Relaxed structures: Pt3In3BC

In Pt3In3BC, every In atom was replaced by Al, Si or Ge. Each began in the structure of Pt3In3BC, and the atoms and the lattice relaxed within its symmetry.

Pt3In3BC (Amm2), unstable to distortion according to a learned potential, relaxed in PBE (VASP):
{"group": "Amm2", "cell": {"a": 3.191, "b": 6.773, "c": 15.951}, "sites": [["B", "2b", 0.5, 0, 0.1713], ["C", "2a", 0, 0, 0.6593], ["In", "2b", 0.5, 0, 0.8315], ["In", "4d", 0, 0.222, 0.4633], ["Pt", "2a", 0, 0, 0.0894], ["Pt", "4e", 0.5, 0.1945, 0.661]]}

Pt3Al3BC (Amm2), unstable to distortion according to a learned potential, relaxed in PBE (VASP):
{"group": "Amm2", "cell": {"a": 3.099, "b": 7.059, "c": 11.002}, "sites": [["Al", "2b", 0.5, 0, 0.8521], ["Al", "4d", 0, 0.1791, 0.4433], ["B", "2b", 0.5, 0, 0.1789], ["C", "2a", 0, 0, 0.7187], ["Pt", "2a", 0, 0, 0.0435], ["Pt", "4e", 0.5, 0.206, 0.6601]]}

Pt3Al3BC (Amm2), held on the lattice of Pt3In3BC, relaxed in PBE (VASP):
{"group": "Amm2", "cell": {"a": 3.191, "b": 6.773, "c": 15.951}, "sites": [["Al", "2b", 0.5, 0, 0.9136], ["Al", "4d", 0, 0.1939, 0.4738], ["B", "2b", 0.5, 0, 0.1515], ["C", "2a", 0, 0, 0.6461], ["Pt", "2a", 0, 0, 0.0682], ["Pt", "4e", 0.5, 0.1939, 0.6364]]}
